Relaxed structures: ZnSnO3

Films of ZnSnO3 with (010) faces were cut to different thicknesses. Each has the bulk's composition, and bare surfaces. Indices refer to the conventional cell of the ordered crystal (Pnc2). The in-plane lattice was held at the bulk's, and all atoms relaxed.

ZnSnO3 (Pnc2), relaxed in PBEsol:
{"group": "Pnc2", "cell": {"a": 5.402, "b": 7.775, "c": 5.255}, "sites": [["O", "2a", 0, 0, 0.046], ["O", "2b", 0.5, 0, 0.9554], ["O", "4c", 0.1478, 0.1596, 0.6059], ["O", "4c", 0.3555, 0.6465, 0.8903], ["Sn", "4c", 0.2798, 0.1107, 0.2477], ["Zn", "4c", 0.2232, 0.6221, 0.2554]]}

The (010) surface of ZnSnO3 (Pnc2), 3.9 Å film, relaxed in HSE06:
10
Lattice="5.2436 0 0 0 5.4002 0 0 0 15.4819" pbc="T T F"
O 0.554 2.05 6.549
O 4.768 4.789 6.488
Zn 4.023 1.185 7.011
Sn 1.171 3.908 7.038
O 2.344 0 7.741
O 2.843 2.7 7.741
Sn 1.171 1.492 8.444
Zn 4.023 4.216 8.471
O 0.554 3.35 8.933
O 4.768 0.611 8.993

The (010) surface of ZnSnO3 (Pnc2), 3.9 Å film, relaxed in PBEsol:
10
Lattice="5.2551 0 0 0 5.4023 0 0 0 15.4819" pbc="T T F"
O 0.556 2.029 6.54
O 4.753 4.797 6.475
Zn 4.036 1.191 7.035
Sn 1.171 3.912 7.016
O 2.372 0 7.741
O 2.874 2.701 7.741
Zn 4.036 4.211 8.447
Sn 1.171 1.49 8.466
O 0.556 3.373 8.942
O 4.753 0.606 9.007

The (010) surface of ZnSnO3 (Pnc2), 3.9 Å film, relaxed in r2SCAN:
10
Lattice="5.2474 0 0 0 5.4024 0 0 0 15.4819" pbc="T T F"
O 4.756 4.791 6.486
O 0.553 2.036 6.551
Zn 4.027 1.186 7.022
Sn 1.175 3.908 7.016
O 2.355 0 7.741
O 2.862 2.701 7.741
Sn 1.175 1.494 8.465
Zn 4.027 4.217 8.459
O 0.553 3.367 8.931
O 4.756 0.612 8.996

The (010) surface of ZnSnO3 (Pnc2), 7.8 Å film, relaxed in HSE06:
20
Lattice="5.2436 0 0 0 5.4002 0 0 0 19.3695" pbc="T T F"
O 4.726 4.757 6.629
O 0.523 2.016 6.67
Zn 4.027 1.167 6.949
Sn 1.155 3.874 7.03
O 2.84 2.659 7.616
O 2.333 5.374 7.589
Sn 1.349 1.48 8.554
Zn 3.897 4.154 8.57
O 0.635 3.43 8.994
O 4.734 0.79 9.075
O 2.113 0.79 10.294
O 3.256 3.43 10.376
Sn 3.97 1.48 10.815
Zn 1.276 4.154 10.799
O 0.218 2.659 11.754
O 4.955 5.374 11.781
Sn 3.777 3.874 12.339
Zn 1.405 1.167 12.42
O 3.144 2.016 12.7
O 2.104 4.757 12.741

The (010) surface of ZnSnO3 (Pnc2), 7.8 Å film, relaxed in PBEsol:
20
Lattice="5.2551 0 0 0 5.4023 0 0 0 19.3695" pbc="T T F"
O 4.709 4.763 6.62
O 0.528 2.001 6.652
Zn 4.042 1.173 6.975
Sn 1.153 3.885 7.011
O 2.866 2.662 7.619
O 2.363 5.376 7.596
Sn 1.354 1.484 8.56
Zn 3.906 4.157 8.576
O 0.624 3.441 8.998
O 4.729 0.771 9.054
O 2.101 0.771 10.315
O 3.252 3.441 10.371
Sn 3.981 1.484 10.81
Zn 1.278 4.157 10.794
O 0.238 2.662 11.751
O 4.991 5.376 11.774
Zn 1.415 1.173 12.394
Sn 3.781 3.885 12.358
O 3.156 2.001 12.717
O 2.082 4.763 12.75

The (010) surface of ZnSnO3 (Pnc2), 7.8 Å film, relaxed in r2SCAN:
20
Lattice="5.2474 0 0 0 5.4024 0 0 0 19.3695" pbc="T T F"
O 4.72 4.762 6.63
O 0.518 2.009 6.664
Zn 4.027 1.166 6.963
Sn 1.162 3.878 7.012
O 2.854 2.662 7.619
O 2.347 5.378 7.596
Sn 1.347 1.482 8.557
Zn 3.905 4.156 8.577
O 0.632 3.438 8.994
O 4.726 0.782 9.065
O 2.103 0.782 10.304
O 3.256 3.438 10.376
Sn 3.97 1.482 10.813
Zn 1.281 4.156 10.792
O 0.231 2.662 11.751
O 4.97 5.378 11.773
Zn 1.403 1.166 12.406
Sn 3.785 3.878 12.357
O 3.141 2.009 12.705
O 2.096 4.762 12.74

The (010) surface of ZnSnO3 (Pnc2), 11.7 Å film, relaxed in HSE06:
30
Lattice="5.2436 0 0 0 5.4002 0 0 0 23.2571" pbc="T T F"
O 0.545 2.022 6.633
O 4.709 4.773 6.582
Zn 4.036 1.185 6.944
Sn 1.133 3.889 6.995
O 2.322 5.369 7.597
O 2.841 2.671 7.652
Sn 1.346 1.49 8.543
Zn 3.874 4.176 8.6
O 0.593 3.443 8.943
O 4.717 0.823 9.018
O 2.121 0.793 10.301
O 3.214 3.474 10.488
Zn 1.293 4.192 10.691
Sn 3.965 1.519 10.778
O 5.004 0 11.629
O 0.234 2.7 11.629
Sn 3.965 3.881 12.479
Zn 1.293 1.208 12.566
O 3.214 1.927 12.769
O 2.121 4.608 12.956
O 4.717 4.577 14.239
O 0.593 1.957 14.314
Zn 3.874 1.224 14.657
Sn 1.346 3.91 14.714
O 2.841 2.729 15.605
O 2.322 0.031 15.66
Sn 1.133 1.512 16.262
Zn 4.036 4.215 16.313
O 0.545 3.378 16.624
O 4.709 0.627 16.675

The (010) surface of ZnSnO3 (Pnc2), 11.7 Å film, relaxed in PBEsol:
30
Lattice="5.2551 0 0 0 5.4023 0 0 0 23.2571" pbc="T T F"
O 0.548 1.997 6.619
O 4.692 4.771 6.573
Zn 4.049 1.182 6.966
Sn 1.129 3.89 6.979
O 2.352 5.362 7.607
O 2.867 2.664 7.652
Sn 1.351 1.485 8.553
Zn 3.882 4.169 8.604
O 0.586 3.446 8.949
O 4.712 0.794 9.003
O 2.109 0.775 10.33
O 3.216 3.483 10.475
Zn 1.299 4.195 10.69
Sn 3.974 1.514 10.775
O 5.043 0 11.629
O 0.251 2.701 11.629
Sn 3.974 3.888 12.482
Zn 1.299 1.207 12.568
O 3.216 1.92 12.782
O 2.109 4.627 12.927
O 0.586 1.957 14.308
O 4.712 4.609 14.254
Zn 3.882 1.233 14.653
Sn 1.351 3.918 14.705
O 2.867 2.738 15.605
O 2.352 0.04 15.651
Sn 1.129 1.512 16.278
Zn 4.049 4.221 16.291
O 0.548 3.405 16.638
O 4.692 0.631 16.684

The (010) surface of ZnSnO3 (Pnc2), 11.7 Å film, relaxed in r2SCAN:
30
Lattice="5.2474 0 0 0 5.4024 0 0 0 23.2571" pbc="T T F"
O 0.539 2.01 6.632
O 4.703 4.774 6.584
Zn 4.035 1.18 6.958
Sn 1.139 3.889 6.981
O 2.336 5.37 7.607
O 2.855 2.67 7.654
Sn 1.345 1.49 8.551
Zn 3.881 4.175 8.604
O 0.592 3.448 8.945
O 4.711 0.81 9.012
O 2.113 0.783 10.318
O 3.213 3.477 10.48
Zn 1.295 4.197 10.691
Sn 3.967 1.517 10.778
O 5.017 0 11.629
O 0.245 2.701 11.629
Sn 3.967 3.886 12.479
Zn 1.295 1.205 12.566
O 3.213 1.925 12.777
O 2.113 4.619 12.939
O 4.711 4.593 14.245
O 0.592 1.954 14.312
Zn 3.881 1.228 14.653
Sn 1.345 3.913 14.706
O 2.336 0.033 15.65
O 2.855 2.733 15.603
Sn 1.139 1.514 16.276
Zn 4.035 4.223 16.299
O 0.539 3.392 16.625
O 4.703 0.628 16.673

The (010) surface of ZnSnO3 (Pnc2), 15.6 Å film, relaxed in HSE06:
40
Lattice="5.2436 0 0 0 5.4002 0 0 0 27.1447" pbc="T T F"
O 0.54 2.016 6.634
O 4.712 4.764 6.586
Zn 4.032 1.176 6.939
Sn 1.136 3.88 6.999
O 2.841 2.664 7.644
O 2.323 5.365 7.585
Sn 1.345 1.48 8.538
Zn 3.878 4.169 8.593
O 4.715 0.815 9.016
O 0.601 3.434 8.953
O 2.116 0.782 10.287
O 3.229 3.469 10.471
Zn 1.301 4.185 10.707
Sn 3.956 1.517 10.764
O 4.99 0.008 11.642
O 0.226 2.693 11.662
Sn 3.954 3.883 12.474
Zn 1.267 1.2 12.608
O 3.184 1.922 12.732
O 2.091 4.579 12.887
O 4.713 4.579 14.257
O 0.562 1.922 14.412
Zn 3.889 1.2 14.537
Sn 1.333 3.883 14.671
O 2.368 0.008 15.502
O 2.848 2.693 15.482
Sn 1.334 1.517 16.38
Zn 3.922 4.185 16.437
O 0.607 3.469 16.674
O 4.738 0.782 16.857
O 2.093 0.815 18.129
O 3.223 3.434 18.192
Sn 3.967 1.48 18.607
Zn 1.256 4.169 18.552
O 0.219 2.664 19.5
O 4.945 5.365 19.56
Sn 3.758 3.88 20.146
Zn 1.411 1.176 20.205
O 3.162 2.016 20.51
O 2.09 4.764 20.558

The (010) surface of ZnSnO3 (Pnc2), 15.6 Å film, relaxed in PBEsol:
40
Lattice="5.2551 0 0 0 5.4023 0 0 0 27.1447" pbc="T T F"
O 0.542 1.996 6.622
O 4.693 4.765 6.585
Zn 4.045 1.178 6.965
Sn 1.133 3.885 6.986
O 2.865 2.662 7.648
O 2.352 5.363 7.597
Sn 1.349 1.479 8.55
Zn 3.886 4.168 8.598
O 4.71 0.79 9.004
O 0.594 3.441 8.962
O 2.102 0.771 10.32
O 3.231 3.483 10.461
Zn 1.306 4.192 10.708
Sn 3.964 1.518 10.764
O 5.028 0.012 11.646
O 0.242 2.699 11.663
Sn 3.964 3.894 12.482
Zn 1.276 1.204 12.604
O 3.188 1.92 12.745
O 2.081 4.604 12.863
O 4.708 4.604 14.282
O 0.56 1.92 14.4
Zn 3.903 1.204 14.541
Sn 1.337 3.894 14.663
O 2.401 0.012 15.499
O 2.87 2.699 15.482
Sn 1.336 1.518 16.38
Zn 3.934 4.192 16.437
O 0.603 3.483 16.684
O 4.73 0.771 16.825
O 2.083 0.79 18.14
O 3.222 3.441 18.183
Zn 1.259 4.168 18.546
Sn 3.976 1.479 18.594
O 0.237 2.662 19.497
O 4.98 5.363 19.548
Zn 1.417 1.178 20.18
Sn 3.76 3.885 20.158
O 3.17 1.996 20.522
O 2.066 4.765 20.56

The (010) surface of ZnSnO3 (Pnc2), 15.6 Å film, relaxed in r2SCAN:
40
Lattice="5.2474 0 0 0 5.4024 0 0 0 27.1447" pbc="T T F"
O 0.534 2.006 6.634
O 4.704 4.767 6.593
Zn 4.032 1.173 6.955
Sn 1.142 3.882 6.986
O 2.854 2.664 7.649
O 2.336 5.367 7.597
Sn 1.343 1.482 8.547
Zn 3.885 4.17 8.598
O 4.709 0.803 9.012
O 0.6 3.441 8.956
O 2.107 0.776 10.307
O 3.228 3.475 10.465
Zn 1.303 4.191 10.707
Sn 3.957 1.517 10.767
O 5.003 0.009 11.645
O 0.237 2.696 11.663
Sn 3.958 3.889 12.478
Zn 1.271 1.199 12.603
O 3.184 1.923 12.741
O 2.086 4.594 12.875
O 4.71 4.594 14.269
O 0.561 1.923 14.403
Zn 3.895 1.199 14.542
Sn 1.334 3.889 14.666
O 2.38 0.009 15.5
O 2.86 2.696 15.482
Sn 1.333 1.517 16.377
Zn 3.926 4.191 16.437
O 0.605 3.475 16.68
O 4.73 0.776 16.838
O 2.085 0.803 18.132
O 3.224 3.441 18.189
Zn 1.261 4.17 18.546
Sn 3.967 1.482 18.598
O 0.23 2.664 19.496
O 4.96 5.367 19.548
Zn 1.408 1.173 20.19
Sn 3.766 3.882 20.158
O 3.158 2.006 20.511
O 2.081 4.767 20.551
